Relaxed structures: Sn2Pt2S5Se3

In Sn2Pt2S5Se3, one S atom in 10 (site 2 of 5) was replaced by P or Sb. All runs used one cell of 24 atoms, in which the atoms and the lattice relaxed.

Sn2Pt2S5Se3 (Pm), relaxed in r2SCAN+D3(BJ):
{"group": "Pm", "cell": {"a": 6.329, "b": 3.663, "c": 11.547, "beta": 90.51}, "sites": [["Pt", "1a", 0.6755, 0, 0.6223], ["Pt", "1b", 0.8269, 0.5, 0.1274], ["S", "1a", 0.3644, 0, 0.7388], ["S", "1a", 0.9691, 0, 0.015], ["S", "1a", 0.984, 0, 0.5035], ["S", "1b", 0.1397, 0.5, 0.2482], ["S", "1b", 0.5296, 0.5, 0.5087], ["Se", "1a", 0.6777, 0, 0.2489], ["Se", "1b", 0.5092, 0.5, 0.9968], ["Se", "1b", 0.8273, 0.5, 0.7446], ["Sn", "1a", 0.3165, 0, 0.1275], ["Sn", "1b", 0.1802, 0.5, 0.6184]]}

Sn2Pt2S5Se3 (Pm), relaxed in rVV10:
{"group": "Pm", "cell": {"a": 6.482, "b": 3.748, "c": 11.321, "beta": 90.51}, "sites": [["Pt", "1a", 0.6769, 0, 0.6229], ["Pt", "1b", 0.8257, 0.5, 0.1275], ["S", "1a", 0.366, 0, 0.7428], ["S", "1a", 0.9673, 0, 0.0106], ["S", "1a", 0.9825, 0, 0.4994], ["S", "1b", 0.1384, 0.5, 0.2523], ["S", "1b", 0.5317, 0.5, 0.5045], ["Se", "1a", 0.677, 0, 0.2535], ["Se", "1b", 0.5101, 0.5, 0.9913], ["Se", "1b", 0.8282, 0.5, 0.7499], ["Sn", "1a", 0.3151, 0, 0.1273], ["Sn", "1b", 0.1813, 0.5, 0.6181]]}

Sn2Pt2S5Se3 (Pm), relaxed in r2SCAN+D3(BJ)-ATM:
{"group": "Pm", "cell": {"a": 6.334, "b": 3.666, "c": 11.683, "beta": 90.52}, "sites": [["Pt", "1a", 0.6752, 0, 0.6221], ["Pt", "1b", 0.8272, 0.5, 0.1275], ["S", "1a", 0.3645, 0, 0.7373], ["S", "1a", 0.9692, 0, 0.0164], ["S", "1a", 0.9838, 0, 0.5047], ["S", "1b", 0.1397, 0.5, 0.2469], ["S", "1b", 0.5294, 0.5, 0.5099], ["Se", "1a", 0.6781, 0, 0.2477], ["Se", "1b", 0.5094, 0.5, 0.9982], ["Se", "1b", 0.8267, 0.5, 0.7431], ["Sn", "1a", 0.3168, 0, 0.1277], ["Sn", "1b", 0.1799, 0.5, 0.6184]]}

Sn2Pt2S5Se3 (Pm), relaxed in HSE06+D3(BJ):
{"group": "Pm", "cell": {"a": 6.261, "b": 3.626, "c": 11.071, "beta": 90.46}, "sites": [["Pt", "1a", 0.6768, 0, 0.6228], ["Pt", "1b", 0.8257, 0.5, 0.1273], ["S", "1a", 0.3639, 0, 0.7431], ["S", "1a", 0.9679, 0, 0.0105], ["S", "1a", 0.9852, 0, 0.4997], ["S", "1b", 0.1393, 0.5, 0.2523], ["S", "1b", 0.5312, 0.5, 0.5051], ["Se", "1a", 0.6756, 0, 0.2527], ["Se", "1b", 0.5083, 0.5, 0.992], ["Se", "1b", 0.8295, 0.5, 0.7492], ["Sn", "1a", 0.3151, 0, 0.1273], ["Sn", "1b", 0.1814, 0.5, 0.6181]]}

P substituting for S (site 2 of 5) in Sn2Pt2S5Se3 (Pm), 1 in 10, spin-polarized, relaxed in r2SCAN+D3(BJ):
24
Lattice="-6.3609 -3.6902 -0.0987 6.3609 -3.6902 0.0987 0.1697 3.6902 11.2481" pbc="T T T"
S -6.152 -3.69 0.092
S 0.213 -3.69 0.194
Pt 1.098 -5.536 1.501
Sn -2.003 -3.69 1.453
Sn 4.348 -3.69 1.521
Pt 1.098 -1.844 1.501
Se -4.349 -3.69 2.82
S -0.895 -5.542 2.852
Se 2.058 -3.69 2.885
S -0.895 -1.838 2.852
S 0.243 -3.69 5.592
S -3.261 -1.85 5.592
P 0.247 0 5.649
S 3.1 -1.84 5.691
Sn -1.031 -1.882 6.875
Pt 2.192 -3.69 6.989
Sn 5.329 -1.809 6.974
Pt 2.173 0 6.976
S -2.2 0 8.239
Se 1.229 -1.84 8.375
S 4.227 0 8.38
Se 1.229 1.84 8.375
Se 3.296 -1.862 11.275
Se 3.296 1.862 11.275

P substituting for S (site 2 of 5) in Sn2Pt2S5Se3 (Pm), 1 in 10, spin-polarized, relaxed in rVV10:
24
Lattice="-6.5251 -3.766 -0.0933 6.5251 -3.766 0.0933 0.1671 3.766 11.0841" pbc="T T T"
S -6.306 -3.766 0.04
S 0.229 -3.766 0.136
Sn -2.044 -3.766 1.411
Pt 1.13 -5.65 1.471
Sn 4.467 -3.766 1.484
Pt 1.13 -1.882 1.471
S -0.905 -5.658 2.844
Se -4.46 -3.766 2.819
S -0.905 -1.874 2.844
Se 2.118 -3.766 2.88
S 0.253 -3.766 5.487
S -3.363 -1.885 5.488
P 0.276 0 5.499
S 3.162 -1.881 5.582
Sn -1.064 -1.896 6.781
Pt 2.231 -3.766 6.912
Sn 5.461 -1.87 6.874
Pt 2.216 0 6.89
S -2.286 0 8.191
Se 1.249 -1.872 8.321
S 4.333 0 8.296
Se 1.249 1.872 8.321
Se -3.168 -1.87 10.942
Se 3.358 -1.896 11.035

P substituting for S (site 2 of 5) in Sn2Pt2S5Se3 (Pm), 1 in 10, spin-polarized, relaxed in r2SCAN+D3(BJ)-ATM:
24
Lattice="-6.3655 -3.6936 -0.0968 6.3655 -3.6936 0.0968 0.1645 3.6936 11.3737" pbc="T T T"
S -6.159 -3.694 0.113
S 0.21 -3.694 0.213
Pt 1.096 -5.541 1.518
Sn -2.008 -3.694 1.471
Sn 4.348 -3.694 1.54
Pt 1.096 -1.846 1.518
Se -4.353 -3.694 2.839
S -0.897 -5.547 2.87
Se 2.055 -3.694 2.905
S -0.897 -1.841 2.87
S 0.242 -3.694 5.665
S -3.265 -1.852 5.668
P 0.244 0 5.731
S 3.101 -1.842 5.765
Sn -1.034 -1.886 6.953
Sn 5.331 -1.808 7.049
Pt 2.193 -3.694 7.062
Pt 2.173 0 7.05
S -2.205 0 8.315
Se 1.232 -1.843 8.451
S 4.227 0 8.457
Se 1.232 1.843 8.451
Se 3.29 -1.862 11.416
Se 3.29 1.862 11.416

Sb substituting for S (site 2 of 5) in Sn2Pt2S5Se3 (Pm), 1 in 10, relaxed in r2SCAN+D3(BJ):
24
Lattice="-6.4309 -3.6568 0.019 6.4309 -3.6568 -0.019 -0.0237 3.6568 11.5282" pbc="T T T"
S -6.241 -3.657 0.195
S 0.212 -3.657 0.168
Sn -2.015 -3.657 1.413
Sn 4.404 -3.657 1.442
Pt 1.125 -5.486 1.472
Pt 1.125 -1.828 1.472
S -0.87 -5.478 2.847
S -0.87 -1.835 2.847
Se -4.298 -3.657 2.864
Se 2.111 -3.657 2.867
Sb 0.127 0 5.422
S 0.078 -3.657 5.814
S -3.463 -1.83 5.91
S 2.968 -1.827 5.891
Pt 2.03 -3.657 7.189
Sn -1.243 -1.846 7.227
Sn 5.188 -1.81 7.208
Pt 2.074 0 7.181
Se 1.092 -1.795 8.579
S -2.431 0 8.598
S 4.224 0 8.64
Se 1.092 1.795 8.579
Se 3.091 -1.818 11.475
Se 3.091 1.818 11.475

Sb substituting for S (site 2 of 5) in Sn2Pt2S5Se3 (Pm), 1 in 10, relaxed in rVV10:
24
Lattice="-6.597 -3.744 0.0261 6.597 -3.744 -0.0261 -0.0375 3.744 11.3482" pbc="T T T"
S 0.23 -3.744 0.117
S -6.392 -3.744 0.152
Pt 1.16 -5.617 1.446
Sn -2.058 -3.744 1.374
Sn 4.525 -3.744 1.405
Pt 1.16 -1.871 1.446
S -0.875 -5.613 2.849
S -0.875 -1.875 2.849
Se -4.414 -3.744 2.869
Se 2.169 -3.744 2.866
Sb 0.109 0 5.27
S 0.094 -3.744 5.686
S -3.578 -1.878 5.79
S 3.019 -1.866 5.763
Pt 2.071 -3.744 7.09
Sn -1.293 -1.895 7.121
Sn 5.304 -1.849 7.095
Pt 2.101 0 7.07
Se 1.111 -1.835 8.498
S -2.503 0 8.517
Se 1.111 1.835 8.498
S 4.317 0 8.551
Se 3.145 -1.862 11.229
Se 3.145 1.862 11.229

Sb substituting for S (site 2 of 5) in Sn2Pt2S5Se3 (Pm), 1 in 10, relaxed in r2SCAN+D3(BJ)-ATM:
24
Lattice="-6.4341 -3.6583 0.0212 6.4341 -3.6583 -0.0212 -0.0271 3.6583 11.6871" pbc="T T T"
S -6.249 -3.658 0.215
S 0.204 -3.658 0.187
Sn -2.023 -3.658 1.437
Pt 1.12 -5.488 1.488
Sn 4.401 -3.658 1.459
Pt 1.12 -1.828 1.488
S -0.873 -5.48 2.864
Se -4.307 -3.658 2.884
Se 2.106 -3.658 2.885
S -0.873 -1.836 2.864
Sb 0.132 0 5.522
S 0.079 -3.658 5.912
S -3.463 -1.83 6.011
S 2.972 -1.828 5.99
Pt 2.032 -3.658 7.287
Sn -1.242 -1.845 7.33
Sn 5.193 -1.814 7.309
Pt 2.079 0 7.281
Se 1.098 -1.796 8.68
S -2.434 0 8.703
S 4.227 0 8.739
Se 1.098 1.796 8.68
Se 3.086 -1.819 11.65
Se 3.086 1.819 11.65

Sb substituting for S (site 2 of 5) in Sn2Pt2S5Se3 (Pm), 1 in 10, relaxed in HSE06+D3(BJ):
24
Lattice="-6.3636 -3.609 0.0411 6.3636 -3.609 -0.0411 -0.0643 3.609 11.1035" pbc="T T T"
S 0.225 -3.609 0.11
S -6.163 -3.609 0.163
Sn -1.984 -3.609 1.337
Pt 1.132 -5.413 1.408
Sn 4.376 -3.609 1.363
Pt 1.132 -1.805 1.408
S -0.848 -5.4 2.776
Se -4.204 -3.609 2.8
Se 2.117 -3.609 2.793
S -0.848 -1.818 2.776
Sb 0.094 0 5.163
S 0.025 -3.609 5.565
S 2.882 -1.803 5.638
S -3.481 -1.806 5.679
Pt 1.955 -3.609 6.932
Sn 5.083 -1.799 6.931
Pt 2.017 0 6.939
Sn -1.281 -1.81 6.972
Se 1.022 -1.774 8.314
S -2.448 0 8.348
Se 1.022 1.774 8.314
S 4.155 0 8.366
Se 3.02 -1.785 10.979
Se 3.02 1.785 10.979
